Relaxed structures from a DFT study of Ge on Si's site in Si3N4 (P63/m)

They can include metastable forms and reference structures, such as a clean host or a free molecule. Learned potentials proposed many of the starting structures, and made any amorphous part.

A periodic cell (GeN96Si71, charge -1, atomic moments summing to 0.7 μB), relaxed in r2SCAN:
168
Lattice="0 13.1731 0 11.4083 6.5866 0 -3.8028 6.5866 -11.6244" pbc="T T T"
N -2.362 8.555 -10.899
N 1.018 10.987 -10.899
N 3.806 10.981 -10.893
Si -2.216 11.661 -10.903
Si 5.396 11.681 -10.896
Si 2.417 12.011 -10.9
N -2.366 13.399 -10.906
N 5.218 13.405 -10.9
N 1.346 15.13 -10.906
Ge 7.239 15.778 -10.899
Si -0.222 15.86 -10.911
N -2.791 17.599 -10.898
N -0.006 17.574 -10.903
N 4.819 17.581 -10.898
N 7.606 17.646 -10.897
Si 1.59 18.239 -10.896
Si -1.387 18.622 -10.9
Si 6.219 18.62 -10.896
N 1.403 19.963 -10.89
N 5.186 21.737 -10.889
Si 3.601 22.436 -10.884
Si -2.419 14.336 -9.457
Si 2.191 14.684 -9.459
N -1.026 15.367 -9.459
N 3.768 15.361 -9.453
N -1.408 6.382 -9.435
Si -1.593 8.114 -9.442
N 2.792 8.748 -9.439
N 0.01 8.782 -9.424
Si 0.205 10.496 -9.444
N -1.373 11.209 -9.448
N 6.225 11.215 -9.438
N 2.382 12.958 -9.449
Si 5.152 14.319 -9.394
Si 4.015 17.071 -9.445
N 2.427 17.786 -9.447
N 6.181 19.563 -9.435
Si 1.381 20.913 -9.437
Si 6.018 21.282 -9.436
N 7.607 21.965 -9.444
Si 7.81 23.684 -9.444
N 6.481 15.313 -9.152
Si -1.383 5.434 -7.989
N -2.41 8.57 -7.965
Si 3.592 9.246 -7.987
N 1.018 10.995 -7.992
N 3.791 10.957 -7.991
Si 5.377 11.639 -7.979
Si -2.215 11.65 -7.997
Si 2.421 12.011 -7.994
N -2.395 13.378 -8.011
N 1.369 15.136 -8.004
Si -0.208 15.853 -8.018
N 0.001 17.568 -7.997
N 4.807 17.6 -7.99
N 7.605 17.563 -7.952
Si 1.596 18.236 -7.993
Si 6.222 18.599 -7.99
N 1.414 19.96 -7.986
N 5.182 21.733 -7.984
N 8.62 24.175 -7.988
N 5.137 13.34 -7.949
Si 7.396 15.838 -7.884
Si 2.223 14.689 -6.558
N -1.02 15.345 -6.583
Si 8.988 20.91 -6.559
N -1.405 6.38 -6.532
Si 1.384 7.735 -6.534
Si -1.583 8.106 -6.524
N 2.789 8.748 -6.535
N 0.01 8.779 -6.524
Si 0.21 10.496 -6.541
Si 7.814 10.498 -6.536
N -1.372 11.203 -6.543
N 6.227 11.193 -6.53
N 2.387 12.963 -6.544
Si 5.194 14.321 -6.52
N 3.813 15.367 -6.548
Si 4.016 17.084 -6.541
N 2.429 17.785 -6.539
N 6.195 19.551 -6.534
Si 6.018 21.274 -6.535
N 7.608 21.954 -6.542
N 6.604 15.323 -6.433
N 0.003 4.386 -5.107
Si 1.593 5.061 -5.088
Si -1.379 5.427 -5.084
N 1.412 6.786 -5.082
N 5.181 8.554 -5.085
Si 3.596 9.255 -5.087
N 1.018 10.995 -5.088
N 3.8 10.971 -5.09
N 8.621 11.002 -5.085
Si 5.39 11.649 -5.078
Si 2.421 12.015 -5.092
N 5.205 13.368 -5.064
N 1.393 15.147 -5.112
N 9 15.148 -5.061
Si -0.197 15.839 -5.149
N 4.822 17.584 -5.087
N 7.608 17.558 -5.059
Si 9.197 18.238 -5.093
Si 6.226 18.599 -5.083
N 9.007 19.959 -5.113
Si 7.41 15.839 -5.022
Si 2.221 14.693 -3.651
N -1.007 15.326 -3.738
Si 8.991 20.91 -3.658
N 2.432 4.615 -3.637
N 6.188 6.377 -3.633
Si 1.385 7.737 -3.632
Si 6.016 8.101 -3.631
N 0.01 8.781 -3.624
N 2.784 8.761 -3.638
N 7.607 8.781 -3.639
Si 0.211 10.498 -3.634
Si 7.814 10.498 -3.631
N 6.225 11.194 -3.629
N 2.395 12.966 -3.643
N 10.002 12.964 -3.631
Si 5.188 14.32 -3.618
Si 9.83 14.687 -3.618
N 6.596 15.329 -3.588
N 3.814 15.366 -3.644
Si 4.016 17.083 -3.635
N 10.035 17.784 -3.64
Si -0.209 2.666 -2.289
N 0 4.391 -2.218
Si 1.589 5.064 -2.183
Si 6.225 5.424 -2.182
N 1.413 6.793 -2.179
N 5.166 8.549 -2.186
Si 3.59 9.266 -2.189
N 1.016 11.002 -2.183
N 3.802 10.98 -2.189
N 8.608 11.013 -2.183
Si 5.396 11.65 -2.174
Si 2.42 12.021 -2.186
Si 10.024 12.012 -2.176
N 5.213 13.372 -2.167
N 8.991 15.149 -2.17
N 1.391 15.154 -2.21
N 7.597 17.544 -2.168
N 4.821 17.582 -2.182
Si 9.183 18.227 -2.192
N 8.942 19.929 -2.228
Si 7.399 15.833 -2.148
N 10.282 8.729 -1.02
Si 8.952 7.733 -0.781
Si 4.01 3.91 -0.73
N 2.431 4.622 -0.733
N 6.184 6.372 -0.728
Si 1.384 7.75 -0.732
Si 5.991 8.097 -0.729
N 0.002 8.792 -0.724
N 2.777 8.781 -0.741
N 7.568 8.774 -0.729
Si 0.205 10.511 -0.727
Si 7.817 10.484 -0.728
N 6.228 11.198 -0.722
N 2.395 12.969 -0.739
N 9.984 12.976 -0.732
Si 5.184 14.326 -0.717
Si 2.21 14.701 -0.732
Si 9.822 14.696 -0.719
N 6.595 15.334 -0.702
N 3.813 15.368 -0.746
N 10.028 17.803 -0.731

A periodic cell (GeN48Si35), relaxed in HSE06:
84
Lattice="3.8028 -6.5866 5.8122 -7.6055 0 5.8122 -3.8028 -6.5866 -5.8122" pbc="T T T"
N -2.784 -8.76 -2.177
N -6.216 -6.395 -2.168
N -2.418 -4.605 -2.183
N -1.058 -11.021 -0.799
Si -3.588 -9.269 -0.725
N -5.171 -8.559 -0.724
N -9.002 -6.798 -0.732
N -1.427 -6.778 -0.731
Si -6.217 -5.439 -0.721
Si -1.588 -5.053 -0.727
N -4.81 -4.425 -0.708
N -1.374 -1.964 -0.732
Ge -0.229 -10.493 0.726
N -7.601 -8.784 0.724
N -2.767 -8.776 0.728
N 0.008 -8.701 0.727
Si -6.009 -8.11 0.728
Si -8.979 -7.739 0.726
Si -1.392 -7.71 0.728
N -6.192 -6.386 0.732
N -2.418 -4.603 0.73
Si -4.008 -3.912 0.735
N -3.799 -2.196 0.724
Si -2.207 -1.519 0.725
Si -2.448 -12.034 2.194
Si -5.405 -11.656 2.177
N -3.816 -10.983 2.175
Si -3.59 -9.269 2.181
N -5.174 -8.558 2.181
N -9.002 -6.798 2.186
N -1.43 -6.778 2.186
Si -6.214 -5.436 2.182
Si 1.381 -5.426 2.175
Si -9.174 -5.073 2.186
Si -1.588 -5.055 2.184
N -7.588 -4.392 2.191
N -4.812 -4.416 2.182
N 0.004 -4.383 2.183
Si -7.388 -2.677 2.18
Si 0.216 -2.668 2.179
N -1.371 -1.965 2.18
N -1.055 -11.024 2.25
N -6.23 -11.207 3.634
Si -7.817 -10.504 3.609
N -7.602 -8.788 3.64
N -2.783 -8.763 3.631
N -0.004 -8.792 3.629
Si -6.01 -8.109 3.636
Si 1.588 -8.116 3.622
Si -8.983 -7.743 3.638
Si -1.381 -7.742 3.629
N -6.192 -6.383 3.635
N 1.382 -6.395 3.616
N -2.427 -4.608 3.635
Si -4.012 -3.911 3.631
N -6.582 -2.171 3.632
N -3.799 -2.201 3.624
Si -2.21 -1.527 3.636
Si -5.175 -1.158 3.629
Si -0.211 -10.508 3.656
Si -5.372 -11.661 5.077
N -3.786 -10.979 5.075
Si -3.586 -9.264 5.085
N -5.17 -8.556 5.087
N -1.408 -6.794 5.084
Si -6.222 -5.424 5.081
Si 1.354 -5.447 5.067
Si -1.601 -5.069 5.086
N -7.602 -4.384 5.087
N -4.822 -4.403 5.076
N -0.013 -4.396 5.088
Si -7.391 -2.667 5.084
N -6.172 -11.226 6.537
N -2.779 -8.765 6.538
Si -5.997 -8.08 6.536
Si -1.378 -7.744 6.536
N -6.176 -6.361 6.533
N 1.409 -6.377 6.537
N -2.437 -4.624 6.536
Si -4.016 -3.911 6.527
N -6.585 -2.165 6.538
N -5.169 -8.555 7.986
N -1.405 -6.793 7.988
N -4.821 -4.408 7.975

A periodic cell (GeN48Si35, charge -1, net moment 1 μB), relaxed in HSE06:
84
Lattice="3.8028 -6.5866 5.8122 -7.6055 0 5.8122 -3.8028 -6.5866 -5.8122" pbc="T T T"
N -2.791 -8.737 -2.182
N -2.401 -4.595 -2.165
N -6.259 -6.423 -2.14
Si -4.01 -3.932 -2.08
N -1.126 -11.017 -1.002
Si -3.577 -9.275 -0.729
N -5.167 -8.562 -0.72
N -9.011 -6.789 -0.738
N -1.419 -6.779 -0.727
Si -6.21 -5.434 -0.715
Si -1.574 -5.055 -0.721
N -1.367 -1.956 -0.73
N -4.79 -4.445 -0.628
Ge -0.345 -10.569 0.727
N -7.599 -8.776 0.702
N -2.774 -8.766 0.726
N 0.005 -8.713 0.73
Si -6.006 -8.106 0.729
Si -8.977 -7.724 0.723
Si -1.374 -7.726 0.729
N -6.201 -6.385 0.741
N -2.392 -4.597 0.743
N -3.787 -2.192 0.742
Si -2.2 -1.495 0.726
Si -3.984 -3.912 0.774
Si -2.451 -12.03 2.23
Si -5.403 -11.655 2.168
N -3.825 -10.982 2.166
Si -3.579 -9.274 2.182
N -5.167 -8.557 2.177
N -9.006 -6.786 2.185
N -1.426 -6.782 2.188
Si -6.215 -5.436 2.188
Si 1.401 -5.429 2.166
Si -9.183 -5.055 2.175
Si -1.567 -5.059 2.191
N -7.581 -4.389 2.204
N -4.806 -4.427 2.197
N 0.021 -4.381 2.183
Si -7.389 -2.675 2.18
Si 0.219 -2.663 2.18
N -1.368 -1.959 2.182
N -1.12 -11.035 2.457
Si -7.816 -10.497 3.538
N -6.222 -11.195 3.615
N -7.6 -8.777 3.602
N -2.793 -8.742 3.636
Si -6.009 -8.113 3.631
Si 1.579 -8.127 3.62
Si -8.98 -7.736 3.635
Si -1.374 -7.748 3.63
N -6.188 -6.386 3.637
N 1.348 -6.42 3.588
N -2.417 -4.612 3.634
Si -4.003 -3.918 3.627
N -6.58 -2.167 3.631
N -3.801 -2.211 3.623
Si -2.212 -1.536 3.644
Si -5.171 -1.153 3.63
N -0.006 -8.8 3.669
Si 1.356 -5.442 5.03
Si -5.381 -11.642 5.082
N -3.778 -10.974 5.066
Si -3.588 -9.261 5.084
N -5.171 -8.557 5.083
N -1.41 -6.797 5.086
Si -6.214 -5.431 5.082
Si -1.593 -5.073 5.085
N -7.588 -4.381 5.096
N -4.818 -4.408 5.055
N -0.02 -4.397 5.083
Si -7.388 -2.663 5.085
N -6.153 -11.2 6.535
N -2.777 -8.762 6.539
Si -6.018 -8.104 6.534
Si -1.372 -7.747 6.537
N -6.167 -6.371 6.525
N 1.425 -6.355 6.536
N -2.433 -4.622 6.524
Si -4.006 -3.904 6.488
N -6.583 -2.156 6.538
N -4.808 -4.41 7.902
N -5.169 -8.559 7.987
N -1.409 -6.795 7.985

A periodic cell (GeN48Si35, charge -2), relaxed in HSE06:
84
Lattice="3.8028 -6.5866 5.8122 -7.6055 0 5.8122 -3.8028 -6.5866 -5.8122" pbc="T T T"
N -2.795 -8.746 -2.178
N -6.297 -6.407 -2.152
N -2.384 -4.574 -2.207
N -1.053 -11.163 -0.765
Si -3.598 -9.242 -0.718
N -5.194 -8.543 -0.726
N -8.982 -6.775 -0.729
N -1.461 -6.765 -0.732
Si -6.185 -5.427 -0.731
Si -1.59 -5.054 -0.744
N -4.766 -4.446 -0.744
N -1.384 -1.941 -0.735
Ge -0.115 -12.116 0.724
N -7.613 -8.763 0.724
N -2.825 -8.72 0.724
N 0.007 -8.665 0.735
Si -6.021 -8.094 0.735
Si -1.338 -7.767 0.725
Si -8.992 -7.711 0.735
N -6.181 -6.368 0.734
N -2.402 -4.577 0.719
Si -3.994 -3.909 0.702
N -3.808 -2.192 0.722
Si -2.226 -1.493 0.717
Si -2.503 -12.015 2.212
Si -5.43 -11.632 2.194
N -1.043 -11.171 2.221
N -3.849 -10.949 2.186
Si -3.599 -9.237 2.171
N -5.196 -8.544 2.189
N -8.973 -6.781 2.201
N -1.476 -6.765 2.179
Si -6.186 -5.427 2.19
Si 1.392 -5.423 2.172
Si -1.59 -5.058 2.177
Si -9.109 -5.031 2.174
N -7.528 -4.361 2.212
N -4.784 -4.418 2.166
N 0 -4.374 2.18
Si 0.209 -2.661 2.179
Si -7.387 -2.64 2.182
N -1.383 -1.945 2.174
Si -0.212 -10.536 3.545
N -7.616 -8.79 3.647
N -0.025 -8.81 3.637
N -2.784 -8.746 3.621
Si 1.558 -8.123 3.601
Si -1.375 -7.733 3.604
N -6.182 -6.373 3.642
N 1.287 -6.412 3.595
N -2.431 -4.589 3.631
Si -4.013 -3.899 3.626
N -3.814 -2.193 3.611
N -6.582 -2.146 3.644
Si -2.229 -1.518 3.634
Si -5.178 -1.133 3.638
N -6.214 -11.185 3.664
Si -7.832 -10.518 3.725
Si -6.027 -8.113 3.661
Si -8.982 -7.734 3.655
Si 1.297 -5.436 5.041
Si -5.311 -11.612 5.099
N -3.728 -10.948 5.064
Si -3.582 -9.229 5.081
N -5.154 -8.535 5.088
N -1.434 -6.782 5.073
Si -6.212 -5.415 5.097
Si -1.622 -5.056 5.088
N -7.6 -4.372 5.085
N -4.82 -4.375 5.076
N -0.048 -4.365 5.076
Si -7.4 -2.653 5.09
N -6.044 -11.147 6.543
N -2.769 -8.741 6.539
Si -6.077 -8.116 6.539
Si -1.372 -7.719 6.532
N 1.226 -6.373 6.536
N -6.104 -6.332 6.533
N -2.458 -4.611 6.543
N -6.563 -2.195 6.542
Si -4.038 -3.893 6.56
N -5.153 -8.527 7.993
N -1.431 -6.775 7.994
N -4.811 -4.395 8.024

A periodic cell (GeN48Si35, charge +2), relaxed in HSE06:
84
Lattice="3.8028 -6.5866 5.8122 -7.6055 0 5.8122 -3.8028 -6.5866 -5.8122" pbc="T T T"
N -2.782 -8.768 -2.177
N -2.419 -4.535 -2.186
N -6.261 -6.425 -2.147
N -1.156 -11.072 -0.853
Si -3.629 -9.302 -0.768
N -1.513 -6.73 -0.755
N -5.174 -8.552 -0.714
N -9.043 -6.731 -0.701
Si -6.219 -5.448 -0.718
Si -1.587 -4.966 -0.741
N -4.811 -4.426 -0.719
N -1.357 -1.977 -0.73
Ge -0.534 -10.623 0.72
N -2.779 -8.794 0.719
Si -6.028 -8.11 0.733
Si -8.99 -7.707 0.733
Si -1.969 -7.331 0.722
N -6.2 -6.385 0.735
N -2.451 -4.659 0.735
Si -4.036 -3.91 0.738
N -3.778 -2.206 0.708
Si -2.193 -1.534 0.723
N -7.624 -8.772 0.751
Si -2.543 -12.098 2.217
Si -5.453 -11.66 2.166
N -3.859 -10.995 2.167
Si -3.618 -9.304 2.213
N -5.168 -8.546 2.18
N -9.052 -6.74 2.179
N -1.496 -6.739 2.194
Si 1.354 -5.47 2.164
Si -6.22 -5.439 2.184
Si -9.152 -5.005 2.22
Si -1.596 -4.977 2.216
N -7.572 -4.368 2.198
N -4.824 -4.418 2.187
N 0.005 -4.386 2.177
Si -7.284 -2.665 2.207
Si 0.221 -2.667 2.173
N -1.375 -1.986 2.185
N -1.134 -11.093 2.296
N 0.021 -8.782 3.521
N -6.254 -11.164 3.625
Si -7.852 -10.487 3.603
Si -0.231 -10.487 3.644
N -2.71 -8.814 3.591
Si -5.989 -8.093 3.642
Si 1.632 -8.121 3.613
Si -1.355 -7.75 3.617
Si -9.004 -7.729 3.622
N -6.246 -6.385 3.629
N 1.308 -6.423 3.603
N -2.455 -4.585 3.647
Si -4.054 -3.904 3.649
Si -2.22 -1.549 3.643
N -7.612 -8.762 3.716
N -6.511 -2.198 3.674
N -3.81 -2.196 3.655
Si -5.163 -1.126 3.659
Si -5.357 -11.593 5.032
N -4.995 -8.429 5.023
Si 1.25 -5.506 5.047
N -3.769 -10.959 5.062
Si -3.491 -9.257 5.068
N -1.404 -6.803 5.071
Si -6.245 -5.466 5.089
Si -1.653 -5.081 5.093
N -7.595 -4.383 5.108
N -4.849 -4.439 5.094
N -0.063 -4.407 5.092
Si -7.361 -2.664 5.096
N -6.159 -10.996 6.533
N -6.765 -9.569 6.529
N -2.704 -8.798 6.539
Si -5.747 -8.134 6.535
Si -1.343 -7.738 6.54
N -6.275 -6.48 6.531
N 1.368 -6.397 6.536
N -2.477 -4.627 6.536
Si -4.052 -3.907 6.532
N -6.577 -2.156 6.551
N -4.986 -8.426 8.041
N -1.404 -6.788 7.998
N -4.852 -4.432 7.974

A periodic cell (GeN48Si35, charge +1, net moment 1 μB), relaxed in HSE06:
84
Lattice="3.8028 -6.5866 5.8122 -7.6055 0 5.8122 -3.8028 -6.5866 -5.8122" pbc="T T T"
N -2.807 -8.761 -2.18
N -6.209 -6.405 -2.177
N -2.422 -4.562 -2.19
N -1.176 -10.96 -0.791
Si -3.671 -9.302 -0.781
N -5.213 -8.564 -0.728
N -1.504 -6.757 -0.744
N -9.03 -6.747 -0.703
Si -6.195 -5.441 -0.736
Si -1.607 -5.005 -0.73
N -4.796 -4.412 -0.736
N -1.354 -1.978 -0.725
Ge -0.805 -10.031 0.723
N -2.887 -8.785 0.717
Si -6.044 -8.11 0.727
Si -9.002 -7.718 0.733
Si -1.65 -7.582 0.719
N -6.188 -6.384 0.723
N -2.433 -4.599 0.731
Si -4.022 -3.903 0.725
N -3.786 -2.195 0.704
Si -2.199 -1.525 0.721
N -7.636 -8.781 0.751
Si -2.494 -12.051 2.193
N -3.867 -11.001 2.169
N -1.153 -10.972 2.236
Si -3.658 -9.304 2.222
N -5.208 -8.562 2.182
N -9.042 -6.756 2.178
N -1.481 -6.76 2.18
Si 1.356 -5.478 2.174
Si -6.208 -5.443 2.182
Si -9.157 -5.016 2.203
Si -1.609 -5.013 2.192
N -7.558 -4.385 2.225
N -4.815 -4.418 2.178
N -0.001 -4.404 2.178
Si -7.284 -2.686 2.214
Si 0.21 -2.683 2.171
N -1.38 -1.991 2.178
N 0.03 -8.766 3.517
N -6.261 -11.181 3.638
Si -7.858 -10.497 3.644
Si -0.223 -10.483 3.604
N -2.728 -8.799 3.586
Si -6.002 -8.099 3.65
Si 1.644 -8.105 3.625
Si -9.016 -7.728 3.623
Si -1.363 -7.744 3.614
N -6.228 -6.391 3.628
N 1.36 -6.401 3.633
N -2.458 -4.607 3.639
Si -4.049 -3.912 3.647
N -3.814 -2.198 3.645
Si -2.228 -1.536 3.623
N -7.621 -8.765 3.731
N -6.512 -2.218 3.683
Si -5.172 -1.136 3.662
N -3.752 -10.973 5.033
N -4.995 -8.437 5.02
Si -5.36 -11.602 5.057
Si -3.492 -9.272 5.065
N -1.421 -6.81 5.074
Si -6.25 -5.482 5.096
Si 1.296 -5.463 5.074
Si -1.653 -5.09 5.09
N -7.606 -4.408 5.115
N -4.852 -4.448 5.099
N -0.07 -4.412 5.087
Si -7.37 -2.689 5.1
N -6.068 -11.005 6.537
N -6.679 -9.705 6.539
N -2.708 -8.813 6.54
Si -5.755 -8.197 6.543
Si -1.355 -7.742 6.542
N -6.275 -6.513 6.54
N 1.369 -6.392 6.538
N -2.479 -4.637 6.538
Si -4.053 -3.917 6.543
N -6.582 -2.175 6.551
N -1.428 -6.8 8.002
Si -1.655 -5.083 7.989
N -4.85 -4.437 7.988
N -4.975 -8.426 8.055

A periodic cell (GeN48Si35), relaxed in DD-RSH-CAM:
84
Lattice="3.8028 -6.5866 5.8122 -7.6055 0 5.8122 -3.8028 -6.5866 -5.8122" pbc="T T T"
N -2.789 -8.762 -2.177
N -6.214 -6.389 -2.168
N -2.414 -4.61 -2.183
N -1.052 -11.018 -0.798
Si -3.594 -9.268 -0.725
N -5.176 -8.556 -0.724
N -9.003 -6.804 -0.733
N -1.428 -6.784 -0.731
Si -6.213 -5.434 -0.721
Si -1.586 -5.059 -0.727
N -4.805 -4.422 -0.708
N -1.379 -1.961 -0.732
Ge -0.22 -10.494 0.726
N -7.6 -8.784 0.724
N -2.772 -8.777 0.728
N 0.007 -8.7 0.727
Si -6.012 -8.104 0.728
Si -8.982 -7.745 0.726
Si -1.394 -7.714 0.728
N -6.191 -6.38 0.732
N -2.414 -4.607 0.73
Si -4.002 -3.913 0.735
N -3.799 -2.196 0.724
Si -2.211 -1.513 0.725
Si -2.443 -12.028 2.195
Si -5.401 -11.661 2.177
N -3.815 -10.983 2.175
N -1.049 -11.021 2.25
Si -3.596 -9.269 2.181
N -5.178 -8.555 2.181
N -9.003 -6.804 2.186
N -1.431 -6.784 2.186
Si -6.21 -5.431 2.182
Si 1.385 -5.421 2.175
Si -9.171 -5.079 2.185
Si -1.586 -5.06 2.184
N -7.587 -4.393 2.191
N -4.807 -4.413 2.182
N 0.004 -4.384 2.183
Si -7.394 -2.676 2.18
Si 0.21 -2.668 2.179
N -1.375 -1.962 2.18
N -6.226 -11.211 3.634
Si -7.812 -10.505 3.609
N -7.602 -8.789 3.639
N -2.788 -8.765 3.631
N -0.005 -8.792 3.629
Si -6.013 -8.104 3.636
Si 1.585 -8.11 3.622
Si -8.987 -7.749 3.638
Si -1.385 -7.747 3.629
N -6.191 -6.378 3.635
N 1.383 -6.389 3.616
N -2.422 -4.612 3.635
Si -4.005 -3.912 3.631
N -6.587 -2.174 3.631
N -3.799 -2.201 3.625
Si -2.213 -1.521 3.636
Si -5.179 -1.163 3.629
Si -0.206 -10.509 3.656
Si -5.368 -11.667 5.077
N -3.785 -10.979 5.075
Si -3.593 -9.264 5.084
N -5.175 -8.553 5.088
N -1.409 -6.799 5.084
Si -6.218 -5.418 5.081
Si 1.359 -5.442 5.067
Si -1.597 -5.074 5.086
N -7.602 -4.384 5.087
N -4.817 -4.402 5.077
N -0.012 -4.396 5.088
Si -7.398 -2.667 5.083
N -6.166 -11.232 6.537
N -2.785 -8.767 6.538
Si -6.001 -8.074 6.536
Si -1.382 -7.749 6.537
N -6.175 -6.355 6.533
N 1.41 -6.371 6.537
N -2.432 -4.627 6.536
Si -4.01 -3.912 6.528
N -6.59 -2.168 6.537
N -5.174 -8.552 7.985
N -1.406 -6.799 7.988
N -4.816 -4.406 7.975

A periodic cell (GeN48Si35, charge -1, net moment 1 μB), relaxed in DD-RSH-CAM:
84
Lattice="3.8028 -6.5866 5.8122 -7.6055 0 5.8122 -3.8028 -6.5866 -5.8122" pbc="T T T"
N -2.79 -8.745 -2.175
N -6.262 -6.403 -2.152
N -2.374 -4.586 -2.145
Si -3.979 -3.939 -2.075
N -1.003 -11.119 -0.993
Si -3.595 -9.259 -0.725
N -5.184 -8.557 -0.725
N -9.02 -6.792 -0.737
N -1.407 -6.777 -0.729
Si -6.225 -5.432 -0.717
Si -1.556 -5.055 -0.714
N -1.379 -1.966 -0.733
N -4.805 -4.432 -0.639
Ge -0.41 -10.541 0.726
N -7.606 -8.777 0.703
N -2.812 -8.71 0.725
N -0.019 -8.706 0.728
Si -6.017 -8.101 0.727
Si -8.988 -7.729 0.724
Si -1.393 -7.709 0.73
N -6.206 -6.38 0.739
N -2.395 -4.607 0.745
N -3.798 -2.201 0.742
Si -2.209 -1.509 0.725
Si -3.992 -3.92 0.77
Si -2.407 -12.015 2.197
Si -5.364 -11.653 2.161
N -3.788 -10.97 2.159
Si -3.593 -9.257 2.176
N -5.181 -8.554 2.179
N -9.009 -6.791 2.186
N -1.421 -6.781 2.194
Si -6.228 -5.43 2.186
Si 1.401 -5.428 2.169
Si -9.209 -5.059 2.178
Si -1.566 -5.058 2.195
N -7.602 -4.387 2.186
N -4.811 -4.424 2.2
N 0.021 -4.379 2.185
Si -7.407 -2.672 2.177
Si 0.21 -2.662 2.185
N -1.379 -1.965 2.184
N -0.994 -11.137 2.443
Si -7.777 -10.513 3.53
N -6.181 -11.181 3.595
N -7.602 -8.785 3.6
N -2.796 -8.754 3.635
Si -6.02 -8.105 3.63
Si 1.572 -8.111 3.623
Si -1.377 -7.752 3.633
Si -8.98 -7.741 3.636
N -6.197 -6.377 3.637
N 1.352 -6.403 3.598
N -2.408 -4.608 3.637
Si -3.997 -3.918 3.628
N -6.593 -2.168 3.627
N -3.807 -2.207 3.624
Si -2.223 -1.519 3.639
Si -5.181 -1.155 3.628
N -0.007 -8.803 3.665
Si -5.405 -11.645 5.084
N -3.8 -10.973 5.088
Si -3.602 -9.261 5.086
N -5.185 -8.551 5.084
N -1.409 -6.8 5.087
Si -6.207 -5.426 5.085
Si 1.394 -5.429 5.059
Si -1.573 -5.072 5.084
N -7.576 -4.377 5.102
N -4.8 -4.417 5.06
N 0.004 -4.387 5.083
Si -7.396 -2.659 5.085
N -6.22 -11.22 6.537
N -2.792 -8.758 6.539
Si -6.033 -8.101 6.534
Si -1.38 -7.75 6.537
N -6.179 -6.368 6.527
N 1.424 -6.377 6.534
N -2.407 -4.61 6.523
Si -3.993 -3.909 6.492
N -6.593 -2.158 6.541
N -4.799 -4.415 7.906
N -5.188 -8.556 7.985
N -1.406 -6.797 7.983

A periodic cell (GeN48Si35, charge -2), relaxed in DD-RSH-CAM:
84
Lattice="3.8028 -6.5866 5.8122 -7.6055 0 5.8122 -3.8028 -6.5866 -5.8122" pbc="T T T"
N -2.8 -8.749 -2.177
N -2.382 -4.58 -2.209
N -6.294 -6.405 -2.148
N -1.053 -11.165 -0.778
Si -3.603 -9.242 -0.717
N -5.197 -8.541 -0.724
N -8.981 -6.785 -0.73
N -1.463 -6.767 -0.737
Si -6.183 -5.424 -0.728
Si -1.589 -5.057 -0.745
N -4.764 -4.443 -0.739
N -1.39 -1.94 -0.735
Ge -0.12 -12.083 0.724
N -7.613 -8.764 0.725
N -2.827 -8.721 0.724
N 0.008 -8.64 0.734
Si -6.024 -8.09 0.736
Si -1.345 -7.76 0.725
Si -8.995 -7.719 0.735
N -6.179 -6.364 0.736
N -2.399 -4.581 0.719
Si -3.989 -3.908 0.705
N -3.807 -2.19 0.722
Si -2.226 -1.488 0.718
Si -2.502 -12.014 2.216
Si -5.425 -11.639 2.193
N -1.044 -11.173 2.234
N -3.848 -10.95 2.187
Si -3.604 -9.238 2.171
N -5.199 -8.542 2.189
N -8.972 -6.79 2.2
N -1.477 -6.767 2.183
Si -6.182 -5.422 2.19
Si 1.393 -5.417 2.171
Si -1.589 -5.06 2.177
Si -9.104 -5.041 2.176
N -7.528 -4.362 2.211
N -4.78 -4.415 2.168
N -0.001 -4.373 2.18
Si 0.203 -2.66 2.18
Si -7.393 -2.641 2.182
N -1.388 -1.943 2.176
Si -0.207 -10.536 3.551
N -7.615 -8.791 3.646
N -0.025 -8.81 3.636
N -2.789 -8.747 3.621
Si 1.555 -8.119 3.6
Si -1.38 -7.738 3.605
N -6.181 -6.368 3.642
N 1.289 -6.409 3.592
N -2.428 -4.592 3.633
Si -4.006 -3.899 3.626
N -3.813 -2.193 3.613
N -6.587 -2.149 3.642
Si -2.231 -1.515 3.636
Si -5.181 -1.14 3.637
N -6.209 -11.191 3.663
Si -7.826 -10.52 3.719
Si -6.029 -8.108 3.66
Si -8.985 -7.74 3.655
Si 1.298 -5.435 5.038
Si -5.305 -11.623 5.096
N -3.728 -10.949 5.064
Si -3.588 -9.23 5.081
N -5.158 -8.533 5.087
N -1.433 -6.787 5.074
Si -6.209 -5.407 5.095
Si -1.619 -5.061 5.088
N -7.602 -4.371 5.083
N -4.814 -4.374 5.076
N -0.047 -4.366 5.076
Si -7.406 -2.652 5.089
N -6.034 -11.165 6.543
N -2.774 -8.743 6.539
Si -6.075 -8.103 6.538
Si -1.375 -7.725 6.533
N 1.233 -6.368 6.536
N -6.106 -6.321 6.531
N -2.452 -4.615 6.544
N -6.569 -2.199 6.542
Si -4.03 -3.894 6.558
N -5.158 -8.526 7.992
N -1.43 -6.782 7.994
N -4.808 -4.394 8.019
